Relaxed structures from a DFT study of interstitial P in MoS2 (R3m)

They can include metastable forms and reference structures, such as a clean host or a free molecule. Learned potentials proposed many of the starting structures, and made any amorphous part.

A periodic cell (Mo32PS64, charge +1), relaxed in r2SCAN+rVV10:
97
Lattice="-12.7017 0 0 -6.3508 -11 0 -6.3508 -3.6667 12.3898" pbc="T T T"
P -11.123 -6.431 1.102
S -12.667 -9.138 1.403
S -9.597 -9.142 1.404
S -14.251 -6.409 1.407
S -8.011 -6.413 1.413
S -12.713 -3.736 1.413
S -9.554 -3.731 1.42
S -15.873 -9.164 1.495
S -6.398 -9.165 1.495
S -4.783 -6.419 1.492
S -6.381 -3.684 1.478
S -3.185 -3.686 1.476
S -11.136 -0.951 1.5
S -7.947 -0.928 1.496
S -4.784 -0.913 1.474
S -1.622 -0.931 1.492
S -11.191 -6.498 2.992
S -19.049 -11.012 4.759
S -15.854 -11.006 4.755
S -12.675 -10.998 4.792
S -9.53 -11.002 4.794
S -17.447 -8.243 4.756
S -14.244 -8.233 4.795
S -7.955 -8.242 4.784
S -15.85 -5.491 4.796
S -6.348 -5.496 4.778
S -14.283 -2.773 4.8
S -11.108 -2.786 4.787
S -7.925 -2.765 4.778
S -4.748 -2.753 4.779
S -11.105 -8.311 4.906
S -12.753 -5.47 4.908
S -9.489 -5.488 4.87
Mo -22.216 -12.836 6.343
Mo -19.042 -12.839 6.332
Mo -15.866 -12.838 6.322
Mo -12.695 -12.839 6.334
Mo -20.627 -10.088 6.328
Mo -17.452 -10.088 6.301
Mo -14.279 -10.088 6.33
Mo -19.041 -7.339 6.321
Mo -15.865 -7.338 6.333
Mo -17.457 -4.59 6.336
Mo -11.104 -10.117 6.407
Mo -12.693 -7.34 6.41
Mo -9.513 -7.342 6.395
Mo -14.308 -4.572 6.418
Mo -11.104 -4.585 6.397
Mo -7.912 -4.578 6.38
S -19.028 -10.998 7.857
S -15.875 -11.003 7.855
S -12.718 -11.027 7.897
S -9.487 -11.019 7.899
S -17.456 -8.266 7.854
S -14.302 -8.271 7.898
S -7.9 -8.267 7.888
S -15.901 -5.52 7.904
S -9.498 -5.497 7.933
S -6.324 -5.518 7.884
S -4.757 -2.757 7.876
S -14.279 -2.72 7.905
S -11.097 -2.728 7.891
S -7.928 -2.735 7.884
S -11.095 -8.272 7.954
S -12.699 -5.494 7.954
S -17.478 -10.086 10.627
S -19.14 -12.895 10.687
S -15.827 -12.897 10.684
S -20.735 -10.126 10.694
S -14.232 -10.125 10.694
S -19.081 -7.257 10.699
S -15.887 -7.256 10.702
S -22.276 -12.86 10.788
S -12.696 -12.861 10.787
S -11.135 -10.112 10.779
S -12.716 -7.338 10.78
S -9.554 -7.338 10.778
S -17.486 -4.562 10.79
S -14.328 -4.584 10.779
S -11.136 -4.605 10.775
S -7.942 -4.586 10.778
Mo -17.484 -12.001 12.116
Mo -19.132 -9.142 12.129
Mo -15.83 -9.138 12.134
Mo -20.663 -11.933 12.275
Mo -14.308 -11.933 12.276
Mo -11.137 -11.928 12.341
Mo -12.719 -9.187 12.301
Mo -9.551 -9.189 12.298
Mo -17.485 -6.417 12.282
Mo -14.316 -6.415 12.304
Mo -11.135 -6.428 12.322
Mo -7.953 -6.419 12.302
Mo -15.9 -3.676 12.343
Mo -12.733 -3.677 12.295
Mo -9.539 -3.677 12.295
Mo -6.374 -3.677 12.342

A periodic cell (Mo32PS64, charge -1), relaxed in r2SCAN+rVV10:
97
Lattice="-12.7017 0 0 -6.3508 -11 0 -6.3508 -3.6667 12.3898" pbc="T T T"
P -11.113 -6.417 1.124
S -12.656 -9.13 1.443
S -9.573 -9.132 1.444
S -14.235 -6.395 1.442
S -7.993 -6.397 1.444
S -12.695 -3.726 1.444
S -9.536 -3.725 1.445
S -15.855 -9.153 1.535
S -6.376 -9.153 1.536
S -4.764 -6.404 1.53
S -6.363 -3.674 1.511
S -3.166 -3.675 1.511
S -11.115 -0.946 1.537
S -7.929 -0.923 1.531
S -4.766 -0.904 1.512
S -1.601 -0.924 1.531
S -11.133 -6.421 3.011
S -19.061 -11.009 4.716
S -15.865 -11.008 4.715
S -12.683 -10.995 4.749
S -17.463 -8.24 4.714
S -14.255 -8.233 4.75
S -7.971 -8.233 4.749
S -6.363 -5.49 4.747
S -7.934 -2.769 4.748
S -4.761 -2.752 4.733
S -9.543 -10.995 4.751
S -15.86 -5.49 4.75
S -14.291 -2.772 4.753
S -11.113 -2.789 4.75
S -11.112 -8.312 4.862
S -12.754 -5.471 4.864
S -9.474 -5.473 4.859
Mo -22.227 -12.834 6.292
Mo -19.052 -12.835 6.287
Mo -15.876 -12.835 6.285
Mo -12.702 -12.834 6.291
Mo -20.639 -10.085 6.285
Mo -17.464 -10.085 6.258
Mo -14.289 -10.085 6.285
Mo -19.052 -7.335 6.283
Mo -15.877 -7.335 6.285
Mo -17.464 -4.587 6.291
Mo -11.114 -10.117 6.365
Mo -12.707 -7.338 6.366
Mo -9.52 -7.339 6.365
Mo -14.317 -4.57 6.368
Mo -11.114 -4.579 6.366
Mo -7.91 -4.569 6.362
S -19.041 -10.995 7.82
S -15.887 -10.996 7.821
S -17.465 -8.263 7.82
S -4.764 -2.752 7.839
S -12.731 -11.024 7.864
S -9.497 -11.022 7.863
S -14.318 -8.269 7.861
S -11.113 -8.271 7.919
S -7.908 -8.269 7.859
S -15.911 -5.517 7.865
S -12.717 -5.493 7.92
S -9.508 -5.492 7.917
S -6.319 -5.516 7.862
S -14.293 -2.716 7.866
S -11.112 -2.718 7.862
S -7.933 -2.717 7.863
S -17.464 -10.083 10.644
S -19.126 -12.888 10.717
S -15.805 -12.889 10.716
S -20.725 -10.121 10.717
S -14.207 -10.12 10.718
S -19.064 -7.243 10.717
S -15.867 -7.244 10.718
S -22.259 -12.852 10.819
S -12.672 -12.852 10.819
S -11.115 -10.105 10.806
S -12.695 -7.329 10.803
S -9.535 -7.329 10.802
S -14.309 -4.574 10.807
S -11.115 -4.593 10.803
S -7.92 -4.573 10.808
S -17.465 -4.549 10.82
Mo -17.466 -11.992 12.16
Mo -19.118 -9.13 12.159
Mo -15.813 -9.13 12.162
Mo -20.647 -11.921 12.319
Mo -14.285 -11.922 12.319
Mo -12.697 -9.177 12.336
Mo -9.534 -9.177 12.335
Mo -17.467 -6.411 12.32
Mo -14.297 -6.407 12.337
Mo -7.935 -6.408 12.337
Mo -12.715 -3.667 12.336
Mo -9.518 -3.667 12.336
Mo -11.116 -11.918 12.383
Mo -11.115 -6.417 12.357
Mo -15.88 -3.667 12.384
Mo -6.351 -3.667 12.384

A periodic cell (Mo32PS64, charge +3), relaxed in r2SCAN+rVV10:
97
Lattice="-12.7017 0 0 -6.3508 -11 0 -6.3508 -3.6667 12.3898" pbc="T T T"
Mo -19.048 -10.999 0.001
Mo -15.884 -10.998 0.002
Mo -17.465 -8.259 0.002
Mo -14.295 -8.255 0.003
Mo -11.114 -8.261 -0.001
Mo -7.934 -8.255 0.002
Mo -4.763 -2.752 0.017
Mo -11.114 -2.746 0.002
S -11.113 -6.418 1.548
S -6.353 -3.67 1.542
S -3.173 -3.67 1.542
S -4.763 -0.916 1.541
S -15.879 -9.17 1.566
S -12.706 -9.175 1.556
S -9.521 -9.175 1.556
S -6.35 -9.17 1.564
S -14.297 -6.419 1.556
S -7.93 -6.42 1.557
S -4.763 -6.424 1.571
S -12.705 -3.661 1.556
S -9.523 -3.661 1.557
S -11.115 -0.918 1.564
S -7.943 -0.915 1.571
S -1.585 -0.917 1.571
S -19.052 -11.004 4.638
S -15.875 -11.004 4.638
S -12.7 -11.008 4.632
S -9.526 -11.007 4.631
S -17.464 -8.252 4.638
S -14.289 -8.254 4.637
S -11.113 -8.257 4.641
S -7.937 -8.253 4.637
S -15.88 -5.5 4.63
S -12.704 -5.501 4.641
S -9.522 -5.501 4.641
S -6.346 -5.5 4.631
S -14.292 -2.752 4.63
S -11.112 -2.752 4.637
S -7.933 -2.752 4.632
S -4.763 -2.753 4.633
Mo -17.464 -10.086 6.191
Mo -14.287 -10.088 6.191
Mo -11.115 -10.105 6.186
Mo -7.941 -10.088 6.189
Mo -15.877 -7.332 6.19
Mo -12.708 -7.341 6.19
Mo -9.52 -7.341 6.19
Mo -6.351 -7.332 6.19
Mo -14.306 -4.578 6.185
Mo -11.113 -4.578 6.191
Mo -7.922 -4.577 6.186
Mo -4.763 -4.585 6.189
Mo -12.704 -1.839 6.19
Mo -9.523 -1.838 6.191
Mo -6.349 -1.837 6.189
Mo -3.176 -1.837 6.189
S -19.054 -11.005 7.744
S -15.875 -11.004 7.745
S -12.701 -11.013 7.744
S -9.526 -11.013 7.742
S -17.464 -8.251 7.744
S -14.298 -8.258 7.746
S -11.113 -8.266 7.736
S -7.928 -8.259 7.746
S -15.885 -5.498 7.743
S -12.711 -5.497 7.736
S -9.516 -5.498 7.737
S -6.342 -5.498 7.743
S -4.763 -2.753 7.745
S -14.298 -2.749 7.742
S -11.114 -2.742 7.747
S -7.93 -2.749 7.743
P -11.114 -6.416 9.575
S -22.233 -12.839 10.837
S -19.064 -12.829 10.838
S -15.864 -12.829 10.837
S -12.697 -12.838 10.836
S -20.64 -10.099 10.837
S -17.463 -10.085 10.838
S -14.287 -10.098 10.837
S -11.114 -10.122 10.822
S -12.752 -7.364 10.814
S -9.474 -7.367 10.813
S -19.041 -7.328 10.837
S -15.887 -7.327 10.837
S -17.465 -4.581 10.837
S -14.322 -4.568 10.822
S -7.908 -4.568 10.822
S -11.115 -4.526 10.812
Mo -19.06 -9.164 12.388
Mo -15.868 -9.163 12.388
Mo -12.681 -9.196 12.386
Mo -9.548 -9.196 12.385
Mo -14.303 -6.386 12.386
Mo -7.925 -6.387 12.386
Mo -12.736 -3.673 12.385
Mo -9.492 -3.672 12.385

A periodic cell (Mo32PS64, atomic moments summing to 0.8 μB), relaxed in r2SCAN+rVV10:
97
Lattice="-12.7017 0 0 -6.3508 -11 0 -6.3508 -3.6667 12.3898" pbc="T T T"
P -11.102 -6.397 1.157
S -15.855 -9.162 1.532
S -12.676 -9.166 1.451
S -9.564 -9.156 1.466
S -6.371 -9.163 1.539
S -14.268 -6.408 1.452
S -7.974 -6.411 1.479
S -4.762 -6.414 1.532
S -12.705 -3.711 1.466
S -9.532 -3.706 1.48
S -6.356 -3.677 1.521
S -3.17 -3.681 1.515
S -11.114 -0.944 1.539
S -7.927 -0.927 1.531
S -4.768 -0.916 1.514
S -1.602 -0.93 1.535
S -11.402 -6.664 3.036
S -19.059 -11.009 4.714
S -15.862 -11.005 4.71
S -12.683 -11.004 4.743
S -9.537 -11.006 4.747
S -17.457 -8.245 4.707
S -14.251 -8.238 4.739
S -7.958 -8.244 4.743
S -15.865 -5.494 4.732
S -6.361 -5.498 4.729
S -14.292 -2.765 4.739
S -11.109 -2.775 4.739
S -7.935 -2.767 4.731
S -4.762 -2.754 4.722
S -12.728 -5.454 4.844
S -9.492 -5.488 4.817
S -11.08 -8.328 4.872
Mo -22.225 -12.841 6.284
Mo -19.051 -12.838 6.279
Mo -15.873 -12.834 6.275
Mo -12.704 -12.842 6.281
Mo -20.637 -10.09 6.284
Mo -17.46 -10.086 6.255
Mo -14.285 -10.086 6.279
Mo -19.046 -7.338 6.274
Mo -15.87 -7.336 6.275
Mo -12.699 -7.34 6.345
Mo -17.466 -4.59 6.275
Mo -14.317 -4.569 6.339
Mo -11.101 -4.575 6.345
Mo -7.918 -4.577 6.326
Mo -11.11 -10.134 6.357
Mo -9.508 -7.337 6.353
S -19.038 -11 7.818
S -15.882 -10.998 7.817
S -17.459 -8.261 7.814
S -14.308 -8.265 7.85
S -15.905 -5.516 7.848
S -6.326 -5.514 7.843
S -4.766 -2.762 7.829
S -7.935 -2.734 7.846
S -12.731 -11.032 7.86
S -9.496 -11.032 7.862
S -11.107 -8.274 7.904
S -7.901 -8.269 7.854
S -12.711 -5.491 7.891
S -9.504 -5.491 7.896
S -14.293 -2.73 7.854
S -11.108 -2.721 7.851
S -19.108 -12.889 10.723
S -15.823 -12.886 10.738
S -20.715 -10.118 10.725
S -17.462 -10.085 10.694
S -14.22 -10.121 10.742
S -19.065 -7.263 10.738
S -15.868 -7.264 10.742
S -22.257 -12.858 10.816
S -12.682 -12.855 10.823
S -11.123 -10.109 10.807
S -12.697 -7.339 10.809
S -9.535 -7.334 10.802
S -17.468 -4.564 10.823
S -14.309 -4.589 10.805
S -11.112 -4.604 10.801
S -7.924 -4.58 10.81
Mo -17.475 -11.999 12.204
Mo -19.13 -9.139 12.202
Mo -15.804 -9.129 12.218
Mo -20.644 -11.927 12.319
Mo -14.289 -11.926 12.336
Mo -12.698 -9.181 12.349
Mo -9.54 -9.181 12.336
Mo -17.466 -6.418 12.336
Mo -14.294 -6.415 12.349
Mo -7.939 -6.413 12.344
Mo -12.714 -3.682 12.333
Mo -9.52 -3.677 12.343
Mo -11.117 -11.924 12.381
Mo -11.115 -6.425 12.359
Mo -15.878 -3.675 12.38
Mo -6.354 -3.673 12.385

A periodic cell (Mo32PS64, charge +2, atomic moments summing to 0.7 μB), relaxed in r2SCAN+rVV10:
97
Lattice="-12.7017 0 0 -6.3508 -11 0 -6.3508 -3.6667 12.3898" pbc="T T T"
Mo -17.465 -8.267 0.027
Mo -14.292 -8.259 0.021
Mo -11.114 -8.266 0.013
Mo -7.936 -8.258 0.021
Mo -15.869 -5.536 0.041
Mo -12.705 -5.508 0.021
Mo -9.521 -5.508 0.02
Mo -6.359 -5.538 0.042
Mo -11.114 -2.753 0.017
Mo -4.762 -2.774 0.034
Mo -14.278 -2.742 0.023
Mo -7.95 -2.74 0.021
Mo -12.698 -0.006 0.014
Mo -9.53 -0.006 0.014
Mo -6.39 -0.007 0.014
Mo -3.136 -0.005 0.016
S -15.876 -9.18 1.579
S -12.705 -9.178 1.573
S -9.522 -9.177 1.574
S -6.352 -9.18 1.579
S -14.281 -6.437 1.588
S -11.113 -6.428 1.567
S -7.945 -6.436 1.589
S -4.762 -6.441 1.601
S -12.698 -3.669 1.575
S -9.529 -3.668 1.575
S -6.355 -3.676 1.574
S -3.169 -3.677 1.576
S -11.114 -0.92 1.572
S -7.944 -0.919 1.586
S -4.763 -0.921 1.554
S -1.581 -0.919 1.587
S -19.052 -11 4.637
S -15.876 -11 4.637
S -12.701 -11.002 4.629
S -9.526 -11.001 4.629
S -17.464 -8.257 4.635
S -14.291 -8.257 4.629
S -11.113 -8.254 4.628
S -7.935 -8.255 4.63
S -15.887 -5.505 4.616
S -12.708 -5.498 4.612
S -9.519 -5.499 4.614
S -6.341 -5.505 4.618
S -14.294 -2.737 4.617
S -11.112 -2.739 4.621
S -7.932 -2.739 4.62
S -4.763 -2.747 4.628
Mo -17.465 -10.086 6.191
Mo -14.287 -10.086 6.188
Mo -11.115 -10.095 6.179
Mo -7.941 -10.085 6.188
Mo -15.877 -7.333 6.182
Mo -12.707 -7.333 6.174
Mo -9.521 -7.333 6.176
Mo -6.35 -7.333 6.183
Mo -14.31 -4.571 6.155
Mo -11.114 -4.572 6.157
Mo -7.92 -4.571 6.158
Mo -4.763 -4.584 6.176
Mo -12.704 -1.835 6.182
Mo -9.524 -1.834 6.184
Mo -6.349 -1.832 6.183
Mo -3.177 -1.832 6.183
S -19.056 -11.005 7.744
S -15.874 -11.005 7.744
S -12.698 -11.007 7.742
S -9.53 -11.006 7.74
S -11.114 -8.256 7.725
S -7.935 -8.251 7.738
S -17.464 -8.248 7.742
S -14.292 -8.25 7.737
S -15.881 -5.494 7.729
S -12.723 -5.478 7.694
S -9.507 -5.479 7.699
S -6.347 -5.494 7.729
S -14.298 -2.752 7.731
S -7.93 -2.751 7.733
S -4.763 -2.753 7.737
S -11.114 -2.749 7.731
P -11.129 -6.27 9.613
S -17.464 -4.587 10.849
S -14.313 -4.588 10.841
S -7.915 -4.588 10.843
S -22.233 -12.839 10.853
S -19.066 -12.831 10.853
S -15.863 -12.83 10.852
S -12.697 -12.838 10.853
S -20.637 -10.101 10.856
S -17.463 -10.089 10.855
S -14.291 -10.101 10.855
S -11.114 -10.114 10.871
S -12.761 -7.398 10.859
S -9.464 -7.398 10.86
S -19.044 -7.338 10.855
S -15.883 -7.338 10.855
S -11.114 -4.529 10.851

A periodic cell (Mo16PS32, charge +3), relaxed in HSE06:
49
Lattice="6.3508 -3.6667 -6.1949 0 7.3333 -6.1949 6.3508 3.6667 6.1949" pbc="T T T"
P 7.938 4.588 -8.973
S 6.291 3.629 -7.774
S 6.355 -1.835 -7.722
S 1.589 6.417 -7.725
Mo 3.185 1.838 -6.202
Mo 6.373 1.803 -6.216
Mo 4.748 4.612 -6.215
Mo 7.94 4.583 -6.215
Mo 0.003 7.331 -6.191
Mo 3.177 7.332 -6.192
S 6.342 -1.831 -4.65
S 4.77 0.923 -4.667
S 7.94 0.923 -4.655
S 3.185 3.667 -4.665
S 6.355 3.667 -4.698
S 9.525 3.668 -4.697
S 1.589 6.399 -4.658
S 4.773 6.41 -4.654
S 7.94 6.412 -4.695
S 11.108 6.41 -4.654
S 4.726 -0.895 -1.558
S 7.94 -0.842 -1.579
S 1.59 4.535 -1.559
S 3.237 7.296 -1.577
S 3.175 1.832 -1.527
S 6.344 1.849 -1.543
S 9.537 1.849 -1.543
S 4.771 4.568 -1.543
S 7.94 4.585 -1.541
S 11.109 4.567 -1.543
S 6.367 7.337 -1.548
S 9.513 7.336 -1.548
Mo 6.32 -0.004 -0.019
Mo 9.561 -0.005 -0.02
Mo 1.59 2.745 0.006
Mo 7.941 2.746 -0.005
Mo 4.777 2.753 -0.001
Mo 11.105 2.752 -0.001
Mo 3.158 5.47 -0.021
Mo 6.346 5.505 -0.006
Mo 7.941 8.234 -0.005
Mo 4.782 8.278 -0.02
S 3.19 1.837 1.544
S 6.359 1.825 1.53
S 9.523 1.824 1.53
S 4.76 4.59 1.529
S 7.941 4.587 1.527
S 6.346 7.334 1.53
S 4.803 2.771 4.637

A periodic cell (Mo16PS32, charge +2, net moment 1 μB), relaxed in HSE06:
49
Lattice="6.3508 -3.6667 -6.1949 0 7.3333 -6.1949 6.3508 3.6667 6.1949" pbc="T T T"
P 7.926 4.725 -8.968
S 6.283 3.602 -7.74
S 1.589 6.415 -7.735
Mo 3.18 1.834 -6.2
Mo 6.341 1.8 -6.186
Mo 4.751 4.595 -6.201
Mo 7.942 4.561 -6.207
S 6.327 -1.817 -4.69
S 4.749 0.903 -4.658
S 3.177 3.665 -4.659
S 6.351 3.661 -4.673
S 9.53 3.661 -4.671
S 1.589 6.412 -4.668
S 4.766 6.417 -4.658
S 7.941 6.413 -4.698
S 11.115 6.418 -4.657
S 7.941 0.904 -4.646
S 4.736 -0.917 -1.557
S 6.347 1.84 -1.56
S 9.532 1.84 -1.56
S 11.106 4.581 -1.551
S 7.94 -0.855 -1.549
S 0.003 1.835 -1.549
S 3.176 1.836 -1.548
S 1.591 4.566 -1.534
S 4.776 4.581 -1.55
S 7.94 4.589 -1.544
S 3.248 7.268 -1.541
S 6.363 7.336 -1.542
S 9.517 7.336 -1.543
Mo 3.178 0 -0.01
Mo 6.315 -0.002 -0.019
Mo 9.566 -0.002 -0.02
Mo 1.59 2.75 -0.012
Mo 7.941 2.74 -0.021
Mo 4.784 2.756 -0.026
Mo 11.097 2.756 -0.028
Mo 3.192 5.467 0.01
Mo 6.352 5.5 -0.003
Mo 7.941 8.241 -0.005
Mo 4.78 8.259 -0.003
S 3.202 1.849 1.508
S 6.357 1.83 1.519
S 9.525 1.83 1.518
S 4.782 4.569 1.539
S 7.942 4.574 1.523
S 6.356 7.332 1.538
S 4.794 2.748 4.639
Mo 6.353 3.666 6.185

A periodic cell (Mo16PS32, charge +1), relaxed in HSE06:
49
Lattice="6.3508 -3.6667 -6.1949 0 7.3333 -6.1949 6.3508 3.6667 6.1949" pbc="T T T"
S 6.325 3.69 -7.798
S 6.377 -1.784 -7.694
S 1.624 6.337 -7.645
Mo 6.34 1.839 -6.274
Mo 3.245 1.896 -6.335
Mo 4.746 4.608 -6.25
Mo 7.92 4.605 -6.277
Mo 7.947 -0.885 -6.206
Mo 12.693 7.33 -6.197
S 6.312 -1.798 -4.693
S 4.738 0.943 -4.737
S 7.923 0.972 -4.711
S 3.2 3.645 -4.702
S 6.347 3.679 -4.736
S 9.497 3.682 -4.749
S 1.574 6.394 -4.65
S 4.783 6.423 -4.687
S 7.927 6.429 -4.735
S 11.077 6.424 -4.703
S 4.667 4.559 -1.678
S 4.72 -0.889 -1.578
S 7.925 -0.894 -1.612
S 6.299 1.819 -1.64
S 9.513 1.83 -1.633
S 1.557 4.578 -1.609
S 7.914 4.604 -1.634
S 11.135 4.581 -1.642
S 3.151 7.368 -1.622
S 6.331 7.415 -1.638
S 9.509 7.402 -1.613
S 3.163 1.839 -1.534
Mo 6.213 5.551 -0.195
Mo 6.33 0.006 -0.074
Mo 9.519 0.02 -0.069
Mo 7.898 2.702 -0.125
Mo 4.756 2.766 -0.065
Mo 11.064 2.777 -0.068
Mo 3.126 5.516 -0.104
Mo 4.739 8.283 -0.077
Mo 3.176 0.011 0.014
Mo 7.924 8.203 0.005
P 7.892 4.712 1.179
S 6.339 1.825 1.447
S 4.719 4.631 1.414
S 9.48 1.849 1.455
S 3.188 1.873 1.527
S 6.271 7.3 1.458
S 7.395 4.292 3.016
S 4.774 2.792 4.608

A periodic cell (Mo16PS32, net moment 1 μB), relaxed in HSE06:
49
Lattice="6.3508 -3.6667 -6.1949 0 7.3333 -6.1949 6.3508 3.6667 6.1949" pbc="T T T"
Mo 6.324 3.677 -12.355
S 6.321 3.685 -7.791
S 6.322 -1.788 -7.658
S 1.585 6.363 -7.61
Mo 6.335 1.84 -6.262
Mo 4.737 4.609 -6.251
Mo 7.915 4.603 -6.272
Mo 7.92 -0.887 -6.166
Mo 3.164 7.346 -6.153
S 4.701 0.969 -4.745
S 7.916 0.976 -4.687
S 3.186 3.616 -4.726
S 6.336 3.683 -4.73
S 9.496 3.682 -4.737
S 4.784 6.421 -4.68
S 7.916 6.436 -4.738
S 11.055 6.421 -4.685
S 6.29 -1.791 -4.644
S 1.566 6.388 -4.623
S 6.253 1.804 -1.669
S 9.565 1.81 -1.659
S 4.651 4.553 -1.671
S 7.913 4.609 -1.705
S 11.162 4.558 -1.651
S 4.693 -0.883 -1.57
S 7.917 -0.903 -1.611
S 1.555 4.559 -1.581
S 3.152 7.357 -1.605
S 6.329 7.438 -1.643
S 9.498 7.434 -1.633
S 3.148 1.851 -1.49
Mo 7.903 2.683 -0.217
Mo 6.225 5.555 -0.225
Mo 9.593 5.563 -0.203
Mo 6.319 0.009 -0.08
Mo 9.513 0.015 -0.074
Mo 3.133 5.509 -0.082
Mo 4.741 8.28 -0.065
Mo 4.753 2.772 -0.048
Mo 11.06 2.781 -0.031
Mo 7.915 8.21 0.011
P 7.913 4.646 1.087
S 6.375 1.852 1.423
S 9.435 1.859 1.435
S 4.762 4.637 1.423
S 6.283 7.277 1.455
S 3.191 1.878 1.551
S 7.675 4.328 2.956
S 4.787 2.792 4.622

A periodic cell (Mo16PS32, charge -1), relaxed in HSE06:
49
Lattice="6.3508 -3.6667 -6.1949 0 7.3333 -6.1949 6.3508 3.6667 6.1949" pbc="T T T"
Mo 6.317 3.672 -12.332
S 6.319 3.677 -7.792
S 6.288 -1.806 -7.627
S 1.558 6.4 -7.636
Mo 6.33 1.831 -6.265
Mo 4.728 4.604 -6.26
Mo 7.909 4.594 -6.268
Mo 7.908 -0.899 -6.141
Mo 3.15 7.339 -6.14
S 4.671 0.989 -4.762
S 3.165 3.594 -4.761
S 7.911 0.973 -4.678
S 6.323 3.673 -4.734
S 9.497 3.672 -4.737
S 4.771 6.404 -4.673
S 7.908 6.428 -4.729
S 11.047 6.401 -4.672
S 6.278 -1.797 -4.615
S 1.559 6.375 -4.614
S 7.912 4.594 -1.753
S 6.228 1.791 -1.661
S 9.592 1.791 -1.658
S 4.644 4.534 -1.664
S 11.172 4.533 -1.658
S 6.329 7.456 -1.664
S 9.49 7.453 -1.661
S 4.682 -0.877 -1.56
S 7.91 -0.904 -1.595
S 1.556 4.533 -1.568
S 3.147 7.345 -1.6
S 3.169 1.856 -1.441
Mo 7.909 2.671 -0.254
Mo 6.244 5.556 -0.263
Mo 9.576 5.557 -0.255
Mo 6.309 0.008 -0.064
Mo 9.51 0.008 -0.062
Mo 3.136 5.498 -0.075
Mo 4.74 8.27 -0.067
Mo 4.761 2.772 -0.014
Mo 11.051 2.775 -0.004
Mo 7.91 8.23 -0.01
P 7.909 4.599 1.056
S 6.404 1.869 1.432
S 9.408 1.868 1.437
S 4.798 4.654 1.422
S 6.302 7.257 1.43
S 3.19 1.869 1.576
S 7.877 4.597 2.934
S 4.785 2.792 4.636

A periodic cell (Mo16PS32, charge -3, net moment 2 μB), relaxed in HSE06:
49
Lattice="6.3508 -3.6667 -6.1949 0 7.3333 -6.1949 6.3508 3.6667 6.1949" pbc="T T T"
P 7.94 5.048 -8.42
S 6.348 -1.832 -7.694
S 6.227 3.5 -7.733
S 1.588 6.411 -7.709
S 4.784 6.373 -7.714
S 11.095 6.375 -7.714
S 7.939 0.904 -7.632
Mo 4.74 -0.897 -6.164
Mo 7.94 4.135 -6.191
Mo 4.732 4.501 -6.188
Mo 1.589 4.57 -6.176
Mo 3.19 7.319 -6.184
Mo 12.691 7.319 -6.183
Mo 7.94 -0.943 -6.149
Mo 3.167 1.819 -6.15
Mo 6.223 1.767 -6.128
S 7.939 6.262 -4.961
S 6.319 -1.849 -4.652
S 7.939 0.918 -4.661
S 1.589 6.413 -4.654
S 4.819 6.403 -4.693
S 11.059 6.404 -4.693
S 4.701 0.87 -4.57
S 6.267 3.592 -4.602
S 9.612 3.593 -4.602
S 3.154 3.661 -4.62
S 7.937 -0.296 -1.825
S 6.325 1.962 -1.557
S 9.554 1.962 -1.557
S 3.18 1.835 -1.5
S 4.811 4.563 -1.523
S 7.94 4.606 -1.502
S 11.068 4.562 -1.523
S 3.302 7.164 -1.538
S 6.388 7.298 -1.526
S 9.491 7.298 -1.526
Mo 6.329 0.153 -0.052
Mo 9.549 0.152 -0.053
Mo 4.79 2.771 0.031
Mo 7.94 2.786 0.024
Mo 6.363 5.487 0.045
Mo 4.797 8.169 0.007
Mo 3.305 5.433 0.067
S 3.211 1.817 1.542
S 6.371 1.854 1.576
S 9.509 1.853 1.576
S 4.829 4.538 1.624
S 7.94 4.585 1.581
S 6.374 7.328 1.574

A periodic cell (Mo16PS32, charge +1, net moment 2 μB), relaxed in HSE06:
49
Lattice="6.3508 -3.6667 -6.1949 0 7.3333 -6.1949 6.3508 3.6667 6.1949" pbc="T T T"
P 6.357 2.022 -8.818
S 6.35 3.85 -7.814
S 6.352 -1.814 -7.694
S 3.151 3.698 -7.701
S 9.551 3.699 -7.7
Mo 6.353 -3.636 -6.172
Mo 4.75 -0.912 -6.153
Mo 7.954 -0.912 -6.152
Mo 6.352 1.85 -6.185
Mo 3.139 1.861 -6.161
Mo 1.588 4.614 -6.167
Mo 4.735 4.634 -6.169
Mo 7.968 4.635 -6.169
Mo 11.117 4.614 -6.167
S 6.351 3.683 -4.671
S 1.621 6.465 -4.661
S 11.085 6.465 -4.66
S 6.352 -1.809 -4.623
S 4.76 0.947 -4.646
S 7.943 0.947 -4.646
S 3.166 3.69 -4.625
S 9.537 3.69 -4.625
S 4.765 6.456 -4.635
S 7.939 6.456 -4.635
S 1.589 -0.884 -1.513
S 4.765 -0.871 -1.526
S 7.939 -0.87 -1.526
S 11.114 -0.884 -1.513
S 3.186 1.866 -1.516
S 6.352 1.872 -1.505
S 9.517 1.867 -1.516
S 1.682 4.559 -1.501
S 4.779 4.609 -1.514
S 7.923 4.609 -1.514
S 11.02 4.56 -1.499
S 6.351 7.363 -1.507
Mo 3.195 0.04 0.006
Mo 6.353 0.027 0.015
Mo 9.51 0.04 0.008
Mo 4.765 2.785 0.03
Mo 7.94 2.785 0.03
Mo 3.213 5.528 0.033
Mo 6.352 5.514 0.022
S 3.189 1.852 1.571
S 6.352 1.859 1.558
S 9.515 1.853 1.571
S 4.777 4.609 1.575
S 7.926 4.609 1.575
S 6.351 7.346 1.556
